Relaxed structures: Nb2Si

In Nb2Si, every Si atom was replaced by Ga or Ge. Each began in the structure of Nb2Si, and the atoms and the lattice relaxed within its symmetry.

Nb2Si (P-62m), relaxed in r2SCAN (our DFT code):
{"group": "P-62m", "cell": {"a": 7.068, "c": 3.424}, "sites": [["Nb", "3f", 0, 0.4068, 0], ["Nb", "3g", 0, 0.7378, 0.5], ["Si", "1a", 0, 0, 0], ["Si", "2d", "1/3", "2/3", 0.5]]}

Nb2Si (P-62m), relaxed in PBEsol (our DFT code):
{"group": "P-62m", "cell": {"a": 7.041, "c": 3.383}, "sites": [["Nb", "3f", 0, 0.4036, 0], ["Nb", "3g", 0, 0.7372, 0.5], ["Si", "1a", 0, 0, 0], ["Si", "2d", "1/3", "2/3", 0.5]]}

Nb2Si (P-62m), relaxed in r2SCAN+SOC (our DFT code):
{"group": "P-62m", "cell": {"a": 7.065, "c": 3.428}, "sites": [["Nb", "3f", 0, 0.4067, 0], ["Nb", "3g", 0, 0.7379, 0.5], ["Si", "1a", 0, 0, 0], ["Si", "2d", "1/3", "2/3", 0.5]]}

Nb2Si (P-62m), relaxed in r2SCAN-L (VASP):
{"group": "P-62m", "cell": {"a": 7.066, "c": 3.431}, "sites": [["Nb", "3f", 0, 0.4059, 0], ["Nb", "3g", 0, 0.7378, 0.5], ["Si", "1a", 0, 0, 0], ["Si", "2d", "1/3", "2/3", 0.5]]}

Nb2Si (P-62m), relaxed in HSE06 (our DFT code):
{"group": "P-62m", "cell": {"a": 7.044, "c": 3.407}, "sites": [["Nb", "3f", 0, 0.4093, 0], ["Nb", "3g", 0, 0.7372, 0.5], ["Si", "1a", 0, 0, 0], ["Si", "2d", "1/3", "2/3", 0.5]]}

Nb2Ga (P-62m), relaxed in r2SCAN (our DFT code):
{"group": "P-62m", "cell": {"a": 7.184, "c": 3.479}, "sites": [["Ga", "1a", 0, 0, 0], ["Ga", "2d", "1/3", "2/3", 0.5], ["Nb", "3f", 0, 0.3902, 0], ["Nb", "3g", 0, 0.7352, 0.5]]}

Nb2Ga (P-62m), relaxed in PBEsol (our DFT code):
{"group": "P-62m", "cell": {"a": 7.138, "c": 3.446}, "sites": [["Ga", "1a", 0, 0, 0], ["Ga", "2d", "1/3", "2/3", 0.5], ["Nb", "3f", 0, 0.3901, 0], ["Nb", "3g", 0, 0.7345, 0.5]]}

Nb2Ga (P-62m), relaxed in r2SCAN+SOC (our DFT code):
{"group": "P-62m", "cell": {"a": 7.183, "c": 3.48}, "sites": [["Ga", "1a", 0, 0, 0], ["Ga", "2d", "1/3", "2/3", 0.5], ["Nb", "3f", 0, 0.3905, 0], ["Nb", "3g", 0, 0.7353, 0.5]]}

Nb2Ga (P-62m), relaxed in r2SCAN-L (VASP):
{"group": "P-62m", "cell": {"a": 7.196, "c": 3.477}, "sites": [["Ga", "1a", 0, 0, 0], ["Ga", "2d", "1/3", "2/3", 0.5], ["Nb", "3f", 0, 0.3902, 0], ["Nb", "3g", 0, 0.7347, 0.5]]}

Nb2Ga (P-62m), relaxed in HSE06 (our DFT code):
{"group": "P-62m", "cell": {"a": 7.175, "c": 3.463}, "sites": [["Ga", "1a", 0, 0, 0], ["Ga", "2d", "1/3", "2/3", 0.5], ["Nb", "3f", 0, 0.388, 0], ["Nb", "3g", 0, 0.7357, 0.5]]}

Nb2Ge (P-62m), relaxed in PBEsol (our DFT code):
{"group": "P-62m", "cell": {"a": 7.146, "c": 3.405}, "sites": [["Ge", "1a", 0, 0, 0], ["Ge", "2d", "1/3", "2/3", 0.5], ["Nb", "3f", 0, 0.4034, 0], ["Nb", "3g", 0, 0.7345, 0.5]]}

Nb2Ge (P-62m), relaxed in r2SCAN+SOC (our DFT code):
{"group": "P-62m", "cell": {"a": 7.177, "c": 3.454}, "sites": [["Ge", "1a", 0, 0, 0], ["Ge", "2d", "1/3", "2/3", 0.5], ["Nb", "3f", 0, 0.4073, 0], ["Nb", "3g", 0, 0.735, 0.5]]}

Nb2Ge (P-62m), relaxed in r2SCAN-L (VASP):
{"group": "P-62m", "cell": {"a": 7.194, "c": 3.452}, "sites": [["Ge", "1a", 0, 0, 0], ["Ge", "2d", "1/3", "2/3", 0.5], ["Nb", "3f", 0, 0.4058, 0], ["Nb", "3g", 0, 0.7345, 0.5]]}

Nb2Ge (P-62m), relaxed in HSE06 (our DFT code):
{"group": "P-62m", "cell": {"a": 7.162, "c": 3.428}, "sites": [["Ge", "1a", 0, 0, 0], ["Ge", "2d", "1/3", "2/3", 0.5], ["Nb", "3f", 0, 0.4102, 0], ["Nb", "3g", 0, 0.7336, 0.5]]}

Nb2Ga (P-62m), held on the lattice of Nb2Si, relaxed in r2SCAN (our DFT code):
{"group": "P-62m", "cell": {"a": 7.066, "c": 3.427}, "sites": [["Ga", "1a", 0, 0, 0], ["Ga", "2d", "1/3", "2/3", 0.5], ["Nb", "3f", 0, 0.3921, 0], ["Nb", "3g", 0, 0.7344, 0.5]]}

Nb2Ga (P-62m), held on the lattice of Nb2Si, relaxed in PBEsol (our DFT code):
{"group": "P-62m", "cell": {"a": 7.04, "c": 3.383}, "sites": [["Ga", "1a", 0, 0, 0], ["Ga", "2d", "1/3", "2/3", 0.5], ["Nb", "3f", 0, 0.3913, 0], ["Nb", "3g", 0, 0.7333, 0.5]]}

Nb2Ga (P-62m), held on the lattice of Nb2Si, relaxed in r2SCAN+SOC (our DFT code):
{"group": "P-62m", "cell": {"a": 7.065, "c": 3.428}, "sites": [["Ga", "1a", 0, 0, 0], ["Ga", "2d", "1/3", "2/3", 0.5], ["Nb", "3f", 0, 0.3925, 0], ["Nb", "3g", 0, 0.7344, 0.5]]}

Nb2Ga (P-62m), held on the lattice of Nb2Si, relaxed in r2SCAN-L (VASP):
{"group": "P-62m", "cell": {"a": 7.066, "c": 3.431}, "sites": [["Ga", "1a", 0, 0, 0], ["Ga", "2d", "1/3", "2/3", 0.5], ["Nb", "3f", 0, 0.3924, 0], ["Nb", "3g", 0, 0.7341, 0.5]]}

Nb2Ga (P-62m), held on the lattice of Nb2Si, relaxed in HSE06 (our DFT code):
{"group": "P-62m", "cell": {"a": 7.043, "c": 3.407}, "sites": [["Ga", "1a", 0, 0, 0], ["Ga", "2d", "1/3", "2/3", 0.5], ["Nb", "3f", 0, 0.3906, 0], ["Nb", "3g", 0, 0.7345, 0.5]]}
